Computed properties of In4GaSb5 (I-4)

In4GaSb5 was modelled from In4GaAs5 (I-4; itself made from InAs by substitution) by replacing As by Sb.

The geometry is from r2SCAN (VASP, 520 eV cutoff) under symmetry constraints. Single-point runs followed with the hybrid r2SCAN0 (VASP). Values from PBEsol (VASP) and the machine-learned potential SevenNet-l3i5+D3(BJ) follow a separate relaxation.

Computing times, on virtual CPUs of a shared Intel Xeon server
Method | k-points | One run
r2SCAN (VASP) | 5×5×5 | not given
r2SCAN (GPAW) | 5×5×5 | 5.2 min on 8 CPUs
PBEsol (VASP) | 5×5×5 | not given
mBJ (VASP) | 5×5×5 | not given
r2SCAN0 (VASP) | 3×3×3 | not given
SevenNet-l3i5+D3(BJ) | n/a | under 1 s on 1 CPU
One run is the wall time to compute the 10-atom cell from scratch, at fixed geometry with those k-points, plus any analysis of its bands, orbitals and charges, which differs between methods.

Spin-orbit coupling is left out of the properties listed below, though the crystal holds Sb.

Method | Band gap (eV) | Formation energy (eV/atom) | Volume per atom (Å³) | Bulk modulus (GPa)
r2SCAN | 0.07 | −0.239 | 33.84 | n/a
r2SCAN0 | 1.18 | n/a | n/a | n/a
PBEsol | 0.00 | −0.082 | 33.35 | n/a
SevenNet-l3i5+D3(BJ) | n/a | −0.047 | 33.65 | 42

The r2SCAN gap is so narrow that the bands may be crossed or inverted.

At 0 K, SevenNet-l3i5+D3(BJ) finds no imaginary vibration in a supercell of 80 atoms.

data_In4GaSb5
_symmetry_space_group_name_H-M 'I-4'
_symmetry_Int_Tables_number 82
_cell_length_a 10.226
_cell_length_b 10.226
_cell_length_c 6.472
_cell_angle_alpha 90
_cell_angle_beta 90
_cell_angle_gamma 90
loop_
_atom_site_label
_atom_site_fract_x
_atom_site_fract_y
_atom_site_fract_z
Ga1 0.5 0 0.25
Sb1 0 0 0
Sb2 0.4052 0.1923 0.0142
In1 0.2963 0.3995 0.2506

In has 4 Sb at 2.83 to 2.84 Å; Ga has 4 Sb at 2.67 Å.